Crystal record: Ga4NP2Sb (Pmm2)

The starting structure is that of GaP (F-43m), with 1/4 of the P replaced by Sb and 1/4 of the P replaced by N in one ordered arrangement.

Our DFT code relaxed the cell in r2SCAN, with our DFT code's soft PAW datasets, plane waves to 500 eV, Gaussian smearing of 0.1 eV. A copy was also relaxed with the hybrid HSE06 (our DFT code) and PBEsol (our DFT code).

Computing times, on virtual CPUs of a shared AMD EPYC server
Method | k-points | One run
r2SCAN (our DFT code) | 10×9×3 | 85 s on 1 CPU
PBEsol (our DFT code) | 10×9×3 | 51 s on 1 CPU
r2SCAN+D3(BJ)+SOC (our DFT code) | 10×9×3 | 93 s on 2 CPUs
HSE06 (our DFT code) | 10×9×3 | 72 s on 6 CPUs
HISS+SOC (our DFT code) | 10×9×3 | 2.6 min on 16 CPUs
One run is the wall time to compute the 8-atom cell from scratch, at fixed geometry with those k-points, plus any analysis of its bands, orbitals and charges, which differs between methods.

The formation energy's elemental references include orthorhombic P. The hardness isn't simulated, but is estimated as 0.151 times the shear modulus, by Teter's empirical rule. In tests on known covalent crystals, that was typically within 20% of the measured hardness, and at times 50% off. It leaves out the hardening of real samples by alloying, dopants and other defects. HSE06 tends to make a metal's bands too wide and its moments too large, so a GGA is often nearer to measurement.

data_Ga4NP2Sb
_symmetry_space_group_name_H-M 'Pmm2'
_symmetry_Int_Tables_number 25
_cell_length_a 3.802
_cell_length_b 3.831
_cell_length_c 10.724
_cell_angle_alpha 90
_cell_angle_beta 90
_cell_angle_gamma 90
loop_
_atom_site_label
_atom_site_fract_x
_atom_site_fract_y
_atom_site_fract_z
N1 0 0.5 0.1421
P1 0.5 0 0.3536
P2 0 0.5 0.6094
Ga1 0 0 0.0551
Ga2 0.5 0.5 0.2274
Ga3 0 0 0.4813
Ga4 0.5 0.5 0.7373
Sb1 0.5 0 0.8939

At 0 K, r2SCAN finds no imaginary vibration at the zone centre.

Formation energy (eV/atom): r2SCAN gives −0.203, HSE06 gives −0.174, PBEsol gives −0.134
Volume per atom (Å³): r2SCAN gives 19.52, HSE06 gives 19.57, PBEsol gives 19.38
Bulk modulus (GPa): HSE06 gives 89
Vickers hardness estimate (GPa): HSE06 gives 7.7

It has no band gap in r2SCAN. It has none in HSE06 either. The machine-learned potential PET-OMat-S disagrees on the Vickers hardness estimate, giving 5.7 GPa. MS0 in the program VASP has no result, as its relaxation didn't settle in 14 steps.